Relaxed structures: In2Al2NP3

In In2Al2NP3, every P atom was replaced by As or Sb. Each began in the structure of In2Al2NP3, and the atoms and the lattice relaxed within its symmetry.

In2Al2NP3 (Pmm2), relaxed in r2SCAN (VASP):
{"group": "Pmm2", "cell": {"a": 3.885, "b": 7.664, "c": 5.354}, "sites": [["Al", "2h", 0.5, 0.2117, 0.5247], ["In", "1a", 0, 0, 0.9405], ["In", "1b", 0, 0.5, 0.0198], ["N", "1c", 0.5, 0, 0.7133], ["P", "1d", 0.5, 0.5, 0.7238], ["P", "2g", 0, 0.2305, 0.2766]]}

In2Al2NP3 (Pmm2), relaxed in PBEsol (VASP):
{"group": "Pmm2", "cell": {"a": 3.878, "b": 7.661, "c": 5.325}, "sites": [["Al", "2h", 0.5, 0.2115, 0.5257], ["In", "1a", 0, 0, 0.9393], ["In", "1b", 0, 0.5, 0.0196], ["N", "1c", 0.5, 0, 0.7157], ["P", "1d", 0.5, 0.5, 0.7224], ["P", "2g", 0, 0.2303, 0.2758]]}

In2Al2NP3 (Pmm2), relaxed in MS1 (VASP):
{"group": "Pmm2", "cell": {"a": 3.899, "b": 7.673, "c": 5.38}, "sites": [["Al", "2h", 0.5, 0.2122, 0.5243], ["In", "1a", 0, 0, 0.9391], ["In", "1b", 0, 0.5, 0.0202], ["N", "1c", 0.5, 0, 0.7126], ["P", "1d", 0.5, 0.5, 0.7257], ["P", "2g", 0, 0.2301, 0.2769]]}

In2Al2NAs3 (Pmm2), relaxed in r2SCAN (VASP):
{"group": "Pmm2", "cell": {"a": 4.003, "b": 7.909, "c": 5.472}, "sites": [["Al", "2h", 0.5, 0.2043, 0.5295], ["As", "1d", 0.5, 0.5, 0.722], ["As", "2g", 0, 0.228, 0.2761], ["In", "1a", 0, 0, 0.9311], ["In", "1b", 0, 0.5, 0.0223], ["N", "1c", 0.5, 0, 0.7133]]}

In2Al2NAs3 (Pmm2), relaxed in PBEsol (VASP):
{"group": "Pmm2", "cell": {"a": 3.997, "b": 7.913, "c": 5.448}, "sites": [["Al", "2h", 0.5, 0.2038, 0.531], ["As", "1d", 0.5, 0.5, 0.72], ["As", "2g", 0, 0.2276, 0.2751], ["In", "1a", 0, 0, 0.9292], ["In", "1b", 0, 0.5, 0.0224], ["N", "1c", 0.5, 0, 0.7162]]}

In2Al2NAs3 (Pmm2), relaxed in MS1 (VASP):
{"group": "Pmm2", "cell": {"a": 4.017, "b": 7.908, "c": 5.5}, "sites": [["Al", "2h", 0.5, 0.2043, 0.5293], ["As", "1d", 0.5, 0.5, 0.7241], ["As", "2g", 0, 0.2278, 0.2757], ["In", "1a", 0, 0, 0.9307], ["In", "1b", 0, 0.5, 0.0225], ["N", "1c", 0.5, 0, 0.7128]]}

In2Al2NSb3 (Pmm2), relaxed in r2SCAN (VASP):
{"group": "Pmm2", "cell": {"a": 4.271, "b": 8.505, "c": 5.753}, "sites": [["Al", "2h", 0.5, 0.188, 0.5421], ["In", "1a", 0, 0, 0.9097], ["In", "1b", 0, 0.5, 0.0291], ["N", "1c", 0.5, 0, 0.7146], ["Sb", "1d", 0.5, 0.5, 0.7195], ["Sb", "2g", 0, 0.2236, 0.2715]]}

In2Al2NSb3 (Pmm2), relaxed in PBEsol (VASP):
{"group": "Pmm2", "cell": {"a": 4.242, "b": 8.486, "c": 5.711}, "sites": [["Al", "2h", 0.5, 0.188, 0.5445], ["In", "1a", 0, 0, 0.9057], ["In", "1b", 0, 0.5, 0.0303], ["N", "1c", 0.5, 0, 0.7195], ["Sb", "1d", 0.5, 0.5, 0.7149], ["Sb", "2g", 0, 0.2223, 0.2703]]}

In2Al2NSb3 (Pmm2), relaxed in MS1 (VASP):
{"group": "Pmm2", "cell": {"a": 4.278, "b": 8.48, "c": 5.76}, "sites": [["Al", "2h", 0.5, 0.1885, 0.5421], ["In", "1a", 0, 0, 0.9078], ["In", "1b", 0, 0.5, 0.0303], ["N", "1c", 0.5, 0, 0.7151], ["Sb", "1d", 0.5, 0.5, 0.7218], ["Sb", "2g", 0, 0.2227, 0.2704]]}

In2Al2NAs3 (Pmm2), held on the lattice of In2Al2NP3, relaxed in r2SCAN (VASP):
{"group": "Pmm2", "cell": {"a": 3.886, "b": 7.667, "c": 5.349}, "sites": [["Al", "2h", 0.5, 0.2065, 0.5305], ["As", "1d", 0.5, 0.5, 0.7183], ["As", "2g", 0, 0.2262, 0.2762], ["In", "1a", 0, 0, 0.927], ["In", "1b", 0, 0.5, 0.0237], ["N", "1c", 0.5, 0, 0.7175]]}

In2Al2NAs3 (Pmm2), held on the lattice of In2Al2NP3, relaxed in PBEsol (VASP):
{"group": "Pmm2", "cell": {"a": 3.88, "b": 7.667, "c": 5.318}, "sites": [["Al", "2h", 0.5, 0.2059, 0.5321], ["As", "1d", 0.5, 0.5, 0.7159], ["As", "2g", 0, 0.2256, 0.2753], ["In", "1a", 0, 0, 0.9249], ["In", "1b", 0, 0.5, 0.0237], ["N", "1c", 0.5, 0, 0.7207]]}

In2Al2NAs3 (Pmm2), held on the lattice of In2Al2NP3, relaxed in MS1 (VASP):
{"group": "Pmm2", "cell": {"a": 3.9, "b": 7.677, "c": 5.376}, "sites": [["Al", "2h", 0.5, 0.2062, 0.5306], ["As", "1d", 0.5, 0.5, 0.7198], ["As", "2g", 0, 0.2262, 0.2757], ["In", "1a", 0, 0, 0.927], ["In", "1b", 0, 0.5, 0.0231], ["N", "1c", 0.5, 0, 0.7174]]}
